Hf2Sn2TeS3Se4 (P1)

This crystal was built from HfSnS2Se2 (C2; itself made from SnS2 by substitution) by replacing 25% of the S by Te in an ordered pattern.

The geometry is from r2SCAN (VASP, 450 eV cutoff). Single-point runs followed with the hybrid PBE0 (VASP). Values from PBE (VASP) follow a separate relaxation.

Computing times, on virtual CPUs of a shared server
Method | k-points | One run
r2SCAN (VASP) | 4×4×3 | 2.7 min on 6 CPUs
PBE (VASP) | 4×4×3 | 3.8 min on 2 CPUs
PBE0 (VASP) | 2×2×2 | 7.4 min on 4 CPUs
One run is the wall time to compute the 12-atom cell from scratch, at fixed geometry with those k-points, plus any analysis of its bands, orbitals and charges, which differs between methods.

Spin-orbit coupling is left out of the properties listed below, though the crystal holds Te. The formation energy's elemental references include the S8 molecule.

Triclinic, P1 (No. 1), with a = 6.779 Å, b = 6.896 Å, c = 8.562 Å, α = 89.9°, β = 89.3°, γ = 77.2°
Te (0.353, 0.881, 0.488)
S (0.877, 0.358, 0.018), (0.363, 0.890, 0.997), (0.871, 0.373, 0.485)
Se (0.383, 0.381, 0.241), (0.882, 0.878, 0.756), (0.874, 0.870, 0.249), (0.382, 0.383, 0.757)
Sn (0.000, 0.495, 0.247), (0.499, 0.005, 0.759)
Hf (0.511, 0.480, 0.498), (0.005, 0.006, 0.004)

Property | r2SCAN | PBE0 | PBE
Band gap (eV) | 1.09 | 2.29 | 0.78
Formation energy (eV/atom) | −0.774 | n/a | −0.634
Volume per atom (Å³) | 32.53 | n/a | 34.54
Harmonic-mean electron mass (m_e) | 0.569 | n/a | 0.605

In r2SCAN the gap is nearly direct in this ordered cell; the valence edge is mainly Te p and Se p; the conduction edge is mainly Hf d and Sn s.

At 0 K, the machine-learned potential PET-OMat-S finds no imaginary vibration in a supercell of 48 atoms. Its r2SCAN energy of mixing from HfSnS2Se2 and HfSnTe2Se2 in the C2 structure is +4 meV/atom.